Relaxed structures: CdSiGeO5

In CdSiGeO5, a fraction x of the Cd atoms was replaced by Zn. Every composition used one cell of 16 atoms with 2 of these sites, and the atoms and the lattice relaxed.

CdSiGeO5 (C2/c), relaxed in r2SCAN:
{"group": "C2/c", "cell": {"a": 6.428, "b": 8.526, "c": 6.73, "beta": 113.65}, "sites": [["Cd", "4e", 0, 0.3233, 0.75], ["Ge", "4e", 0, 0.3162, 0.25], ["O", "4e", 0, 0.0578, 0.75], ["O", "8f", 0.0978, 0.1975, 0.0941], ["O", "8f", 0.2035, 0.445, 0.4213], ["Si", "4a", 0, 0, 0]]}

ZnCdSi2Ge2O10 (C2), relaxed in r2SCAN:
{"group": "C2", "cell": {"a": 6.755, "b": 8.268, "c": 6.827, "beta": 116.36}, "sites": [["Cd", "2a", 0, 0.691, 0], ["Ge", "2a", 0, 0.3319, 0], ["Ge", "2b", 0, 0.6633, 0.5], ["O", "2a", 0, 0.9579, 0], ["O", "2b", 0, 0.0606, 0.5], ["O", "4c", 0.0424, 0.2169, 0.8074], ["O", "4c", 0.0533, 0.7884, 0.3241], ["O", "4c", 0.2015, 0.5161, 0.6295], ["O", "4c", 0.2097, 0.4709, 0.1388], ["Si", "4c", 0.0026, 0.0014, 0.2534], ["Zn", "2b", 0, 0.3079, 0.5]]}

ZnCdSi2Ge2O10 (C2), relaxed in PBEsol:
{"group": "C2", "cell": {"a": 6.843, "b": 8.249, "c": 6.87, "beta": 117.1}, "sites": [["Cd", "2a", 0, 0.6931, 0], ["Ge", "2a", 0, 0.3336, 0], ["Ge", "2b", 0, 0.6605, 0.5], ["O", "2a", 0, 0.9589, 0], ["O", "2b", 0, 0.0609, 0.5], ["O", "4c", 0.033, 0.2183, 0.802], ["O", "4c", 0.0426, 0.7869, 0.3185], ["O", "4c", 0.202, 0.5102, 0.6221], ["O", "4c", 0.2096, 0.4761, 0.1321], ["Si", "4c", 0.0022, 0.0015, 0.2534], ["Zn", "2b", 0, 0.3068, 0.5]]}

ZnSiGeO5 (C2/c), relaxed in PBEsol:
{"group": "C2/c", "cell": {"a": 7.015, "b": 7.977, "c": 6.86, "beta": 119.37}, "sites": [["Ge", "4e", 0, 0.3484, 0.75], ["O", "4e", 0, 0.0528, 0.25], ["O", "8f", 0.002, 0.2237, 0.961], ["O", "8f", 0.2052, 0.4952, 0.352], ["Si", "4a", 0, 0, 0], ["Zn", "4e", 0, 0.2987, 0.25]]}
